Relaxed structures: BaPdZn2

In BaPdZn2, every Pd atom was replaced by Rh, Pt or Au. Each began in the structure of BaPdZn2, and the atoms and the lattice relaxed within its symmetry.

BaPdZn2 (R-3m), relaxed in vdW-DF-cx (Quantum ESPRESSO):
{"group": "R-3m", "cell": {"a": 4.386, "c": 16.671}, "sites": [["Ba", "3a", 0, 0, 0], ["Pd", "3b", 0, 0, 0.5], ["Zn", "6c", 0, 0, 0.1962]]}

BaPtZn2 (R-3m), relaxed in PBEsol (our DFT code):
{"group": "R-3m", "cell": {"a": 4.375, "c": 16.698}, "sites": [["Ba", "3a", 0, 0, 0], ["Pt", "3b", 0, 0, 0.5], ["Zn", "6c", 0, 0, 0.1945]]}

BaPtZn2 (R-3m), relaxed in r2SCAN+SOC (our DFT code):
{"group": "R-3m", "cell": {"a": 4.398, "c": 17.016}, "sites": [["Ba", "3a", 0, 0, 0], ["Pt", "3b", 0, 0, 0.5], ["Zn", "6c", 0, 0, 0.1927]]}

BaPtZn2 (R-3m), relaxed in TM (VASP):
{"group": "R-3m", "cell": {"a": 4.387, "c": 16.714}, "sites": [["Ba", "3a", 0, 0, 0], ["Pt", "3b", 0, 0, 0.5], ["Zn", "6c", 0, 0, 0.1935]]}

BaPtZn2 (R-3m), relaxed in HSE06 (our DFT code):
{"group": "R-3m", "cell": {"a": 4.443, "c": 17.092}, "sites": [["Ba", "3a", 0, 0, 0], ["Pt", "3b", 0, 0, 0.5], ["Zn", "6c", 0, 0, 0.1929]]}

BaAuZn2 (R-3m), relaxed in vdW-DF-cx (Quantum ESPRESSO):
{"group": "R-3m", "cell": {"a": 4.459, "c": 16.727}, "sites": [["Au", "3b", 0, 0, 0.5], ["Ba", "3a", 0, 0, 0], ["Zn", "6c", 0, 0, 0.198]]}

BaAuZn2 (R-3m), relaxed in r2SCAN+SOC (our DFT code):
{"group": "R-3m", "cell": {"a": 4.471, "c": 17.265}, "sites": [["Au", "3b", 0, 0, 0.5], ["Ba", "3a", 0, 0, 0], ["Zn", "6c", 0, 0, 0.1937]]}

BaAuZn2 (R-3m), relaxed in TM (VASP):
{"group": "R-3m", "cell": {"a": 4.467, "c": 16.922}, "sites": [["Au", "3b", 0, 0, 0.5], ["Ba", "3a", 0, 0, 0], ["Zn", "6c", 0, 0, 0.1933]]}

BaAuZn2 (R-3m), held on the lattice of BaPdZn2, relaxed in r2SCAN (our DFT code):
{"group": "R-3m", "cell": {"a": 4.419, "c": 17.109}, "sites": [["Au", "3b", 0, 0, 0.5], ["Ba", "3a", 0, 0, 0], ["Zn", "6c", 0, 0, 0.1952]]}

BaAuZn2 (R-3m), held on the lattice of BaPdZn2, relaxed in PBEsol (our DFT code):
{"group": "R-3m", "cell": {"a": 4.386, "c": 16.761}, "sites": [["Au", "3b", 0, 0, 0.5], ["Ba", "3a", 0, 0, 0], ["Zn", "6c", 0, 0, 0.1968]]}

BaAuZn2 (R-3m), held on the lattice of BaPdZn2, relaxed in r2SCAN+SOC (our DFT code):
{"group": "R-3m", "cell": {"a": 4.419, "c": 17.102}, "sites": [["Au", "3b", 0, 0, 0.5], ["Ba", "3a", 0, 0, 0], ["Zn", "6c", 0, 0, 0.195]]}

BaAuZn2 (R-3m), held on the lattice of BaPdZn2, relaxed in TM (VASP):
{"group": "R-3m", "cell": {"a": 4.402, "c": 16.814}, "sites": [["Au", "3b", 0, 0, 0.5], ["Ba", "3a", 0, 0, 0], ["Zn", "6c", 0, 0, 0.1956]]}

BaAuZn2 (R-3m), held on the lattice of BaPdZn2, relaxed in HSE06 (our DFT code):
{"group": "R-3m", "cell": {"a": 4.477, "c": 17.167}, "sites": [["Au", "3b", 0, 0, 0.5], ["Ba", "3a", 0, 0, 0], ["Zn", "6c", 0, 0, 0.1942]]}
